Relaxed structures: InHBr

Films of InHBr were cut with (001), (010) or (110) faces. Each has the bulk's composition, and bare surfaces. Indices refer to the conventional cell of the ordered crystal (C2/m). The in-plane lattice was held at the bulk's, and all atoms relaxed.

InHBr (C2/m), relaxed in r2SCAN (VASP):
{"group": "C2/m", "cell": {"a": 18.439, "b": 4.4, "c": 4.771, "beta": 104.97}, "sites": [["Br", "4i", 0.182, 0.5, 0.6822], ["H", "4i", 0.0209, 0, 0.5196], ["In", "4i", 0.1518, 0, 0.1518]]}

The (001) surface of InHBr (C2/m), 13.4 Å film, relaxed in r2SCAN (VASP):
18
Lattice="9.4239 0.0715 0 -1.0557 4.2631 0 0 0 25.0865" pbc="T T F"
In 5.578 3.644 6.58
Br 2.891 2.978 7.287
H 0.722 0.179 7.39
H 0.231 0.057 7.937
Br 6.365 1.576 8.698
In 3.449 0.854 9.441
In 7.11 4.023 11.073
Br 4.318 3.332 11.754
H 2.008 0.497 12.216
H 1.66 0.411 12.87
Br 7.718 1.911 13.332
In 4.926 1.22 14.013
In 0.219 0.054 15.645
Br 5.671 3.667 16.389
H 3.437 0.851 17.149
H 2.946 0.73 17.696
Br -0.278 2.193 17.8
In 6.458 1.599 18.506

The (010) surface of InHBr (C2/m), 13.1 Å film, relaxed in PBEsol (our DFT code):
36
Lattice="17.0387 -0.0003 0 -0.0036 4.6344 0 0 0 23.93" pbc="T T F"
H 8.9 0.002 6.6
Br 2.783 2.317 6.626
Br 14.252 2.318 6.626
H 8.135 4.633 6.6
In 5.587 2.318 6.654
In 11.448 2.316 6.654
In 2.269 0 8.57
Br 5.393 0.001 8.639
In 14.77 0 8.57
Br 11.642 4.633 8.639
H 0.381 2.321 9.4
H 16.654 2.313 9.4
H 8.901 0.004 10.685
H 8.134 4.63 10.685
Br 3.007 2.316 10.891
Br 14.028 2.318 10.891
In 5.946 2.318 10.966
In 11.089 2.316 10.966
Br 5.511 0.001 13.039
In 14.467 0 12.964
In 2.568 4.634 12.964
Br 11.525 4.633 13.039
H 0.38 2.321 13.245
H 16.655 2.313 13.245
H 8.902 0.004 14.53
H 8.133 4.631 14.53
Br 3.124 2.316 15.291
Br 13.911 2.318 15.291
In 6.248 2.317 15.36
In 10.787 2.317 15.36
Br 5.735 0.001 17.304
In 14.108 0.001 17.276
H 0.379 2.319 17.33
H 16.656 2.315 17.33
In 2.927 4.633 17.276
Br 11.301 4.634 17.304

The (110) surface of InHBr (C2/m), 12.7 Å film, relaxed in PBEsol (our DFT code):
18
Lattice="4.6344 0.0001 0 -2.3106 8.7953 0 0 0 24.2043" pbc="T T F"
Br 0.006 7.622 6.639
In 0.004 4.822 6.868
H 2.33 1.695 7.405
H 2.334 2.372 7.76
In 2.324 8.272 8.582
Br 2.321 5.188 8.85
Br 0.004 7.748 10.935
In 0.002 4.817 11.207
H 2.315 1.829 11.936
H 2.32 2.517 12.269
In 2.322 8.325 12.997
Br 2.319 5.393 13.269
Br 0.003 7.954 15.354
In 0 4.87 15.622
H 2.3 1.974 16.444
H 2.304 2.652 16.799
In 2.32 8.32 17.336
Br 2.318 5.52 17.565
